Relaxed structures: Cu3Se2

Shear strain was applied to Cu3Se2 between [001] and [110]. The strain is the decrease of the right angle between them, in hundredths of a radian. Only the atoms relaxed in the strained cells.

Cu3Se2 (P-421m), relaxed in PBEsol (Quantum ESPRESSO):
{"group": "P-42_1m", "cell": {"a": 6.209, "c": 4.327}, "sites": [["Cu", "2a", 0, 0, 0], ["Cu", "4e", 0.1457, 0.6457, 0.7671], ["Se", "4e", 0.2335, 0.2665, 0.7276]]}

Cu3Se2 (P-421m), +2.25% shear strain between [001] and [110], relaxed in PBEsol (Quantum ESPRESSO):
{"group": "Cm", "cell": {"a": 8.792, "b": 8.791, "c": 4.331, "beta": 91.29}, "sites": [["Cu", "2a", 0.146, 0, 0.2317], ["Cu", "2a", 0.3546, 0.5, 0.2351], ["Cu", "4b", 0.2495, 0.2506, 0.9999], ["Cu", "4b", 0.4997, 0.1457, 0.7666], ["Se", "2a", 0.2328, 0.5, 0.7252], ["Se", "2a", 0.2665, 0, 0.7313], ["Se", "4b", 0.0009, 0.2332, 0.2718]]}

Cu3Se2 (P-421m), +4.5% shear strain between [001] and [110], relaxed in PBEsol (Quantum ESPRESSO):
{"group": "Cm", "cell": {"a": 8.794, "b": 8.791, "c": 4.332, "beta": 92.58}, "sites": [["Cu", "2a", 0.1462, 0, 0.2298], ["Cu", "2a", 0.3549, 0.5, 0.2373], ["Cu", "4b", 0.2491, 0.2512, 0.9998], ["Cu", "4b", 0.4993, 0.1456, 0.7664], ["Se", "2a", 0.2324, 0.5, 0.7225], ["Se", "2a", 0.2661, 0, 0.7344], ["Se", "4b", 0.0018, 0.2333, 0.2717]]}

Cu3Se2 (P-421m), +6.75% shear strain between [001] and [110], relaxed in PBEsol (Quantum ESPRESSO):
{"group": "Cm", "cell": {"a": 8.797, "b": 8.791, "c": 4.333, "beta": 93.87}, "sites": [["Cu", "2a", 0.1463, 0, 0.2276], ["Cu", "2a", 0.3552, 0.5, 0.24], ["Cu", "4b", 0.2487, 0.2516, 0.9996], ["Cu", "4b", 0.4989, 0.1453, 0.7661], ["Se", "2a", 0.232, 0.5, 0.7203], ["Se", "2a", 0.2657, 0, 0.7373], ["Se", "4b", 0.0028, 0.2335, 0.2716]]}
